Relaxed structures: MoPt4Ni4

In MoPt4Ni4, every Mo atom was replaced by Mn or Ta. Each began in the structure of MoPt4Ni4, and the atoms and the lattice relaxed within its symmetry.

MoPt4Ni4 (I4/mmm), relaxed in HSE06:
{"group": "I4/mmm", "cell": {"a": 7.877, "c": 3.84}, "sites": [["Mo", "2a", 0, 0, 0], ["Ni", "8i", 0, 0.3342, 0], ["Pt", "8h", 0.1674, 0.1674, 0.5]]}

MnPt4Ni4 (I4/mmm), spin-polarized, relaxed in HSE06 (doubtful):
{"group": "I4/mmm", "cell": {"a": 8.038, "c": 3.845}, "sites": [["Mn", "2a", 0, 0, 0], ["Ni", "8i", 0, 0.3464, 0], ["Pt", "8h", 0.1688, 0.1688, 0.5]]}

TaPt4Ni4 (I4/mmm), spin-polarized, relaxed in HSE06 (doubtful):
{"group": "I4/mmm", "cell": {"a": 8.259, "c": 3.724}, "sites": [["Ni", "8i", 0, 0.3474, 0], ["Pt", "8h", 0.1659, 0.1659, 0.5], ["Ta", "2a", 0, 0, 0]]}
